Tetragonal Al2S2Te from first principles

This crystal was built from Ga2S2Te (I41md) by replacing Ga by Al.

VASP relaxed the cell in r2SCAN, with PBE PAW potentials (Al, S, Te), a 450 eV cutoff, Gaussian smearing of 0.02 eV. That geometry also served for the hybrid HSE06@PBE (GPAW). A copy was also relaxed with PBEsol (GPAW) and the machine-learned potential SevenNet-0.

Computing times, on virtual CPUs of a shared Intel Xeon server
Method | k-points | One run
r2SCAN (VASP) | 5×5×5 | not given
r2SCAN (GPAW) | 5×5×5 | 2.3 min on 6 CPUs
PBEsol (GPAW) | 5×5×5 | 2 min on 2 CPUs
TPSS (VASP) | 5×5×5 | not given
HSE06@PBE (GPAW) | 3×3×3 | 2.4 min on 2 CPUs
SevenNet-0 | n/a | under 1 s on 1 CPU
One run is the wall time to compute the 10-atom cell from scratch, at fixed geometry with those k-points, plus any analysis of its bands, orbitals and charges, which differs between methods.

Spin-orbit coupling is left out of the properties listed below, though the crystal holds Te. The formation energy's elemental references include the S8 molecule.

Property | r2SCAN | HSE06@PBE | PBEsol | SevenNet-0
Band gap (eV) | 3.10 | 3.53 | 2.55 | n/a
Formation energy (eV/atom) | −1.045 | n/a | −0.856 | −0.922
Volume per atom (Å³) | 25.67 | n/a | 24.90 | 26.49
Bulk modulus (GPa) | n/a | n/a | n/a | 20
Harmonic-mean electron mass (m_e) | 0.499 | n/a | 0.366 | n/a
Harmonic-mean hole mass (m_e) | 1.76 | n/a | 1.70 | n/a

In r2SCAN the gap is indirect; the valence edge is mainly Te p.

At 0 K, SevenNet-0 finds no imaginary vibration in a supercell of 80 atoms.

Tetragonal, I41md (No. 109), with a = 7.104 Å, c = 10.174 Å
S 8b (0.261, 0, 0.6172)
Al 8b (0, 0.283, 0.0891)
Te 4a (0, 0, 0.2457)

Al has 3 S at 2.28 to 2.31 and 1 Te at 2.56 Å.